Crystal record: In4AlN4Sb (R3m)

In4AlN4Sb was derived from In4AlP4Sb (R3m; itself made from InP by substitution) by replacing P by N.

How was it computed?
The geometry is from r2SCAN (500 eV cutoff) under symmetry constraints. Values from PBEsol and the machine-learned potential PET-MAD-S 1.6 follow a separate relaxation.

Computing times, on virtual CPUs of a shared AMD EPYC server
Method | k-points | One run
r2SCAN | 9×9×9 | 2.5 min on 1 CPU
PBEsol | 9×9×9 | 85 s on 1 CPU
HSE06 | 9×9×9 | 2.2 min on 16 CPUs
PET-MAD-S 1.6 | n/a | under 1 s on 1 CPU
One run is the wall time to compute the 10-atom cell from scratch, at fixed geometry with those k-points, plus any analysis of its bands, orbitals and charges, which differs between methods.

An atom moved by 1.1 Å as the cell relaxed, so its bonds may not be those that it was built with. The cell's proportions changed by 25% as it relaxed. A machine-learned potential finds that this structure, once disturbed, distorts and gains at least 18 meV per atom. The density of states is a broadened average over interpolated bands, and can be 20% or more from the value at the Fermi level itself.

Where are the atoms?
The crystal is trigonal (R3m). Its primitive cell in fractional coordinates:
a, b, c = 3.38, 3.38, 18.054 Å; α, β, γ = 90°, 95.37°, 120°
Al 0.7642 0.3821 0.1463
N 0.9183 0.9592 0.8775
N 0.1413 0.5707 0.712
N 0.4506 0.7253 0.1759
N 0.6952 0.3476 0.0428
In 0.9977 0.9989 0.9966
In 0.2208 0.6104 0.8312
In 0.4427 0.2213 0.664
In 0.5329 0.7664 0.2993
Sb 0.3363 0.1681 0.5044

What does the calculation predict?
Method | Formation energy (eV/atom) | Volume per atom (Å³) | Density of states at E_F (states/eV per atom) | Highest phonon at Γ (cm⁻¹)
r2SCAN | −0.233 | 17.76 | 0.11 | n/a
PBEsol | −0.148 | 17.10 | 0.15 | 736
PET-MAD-S 1.6 | −0.256 | 17.65 | n/a | 755

It has no band gap in r2SCAN, and the states at the Fermi level are mainly N p, In p and Sb p. It has none in HSE06 either.

What is known of its stability?
At 0 K, PBEsol finds it unstable against strain.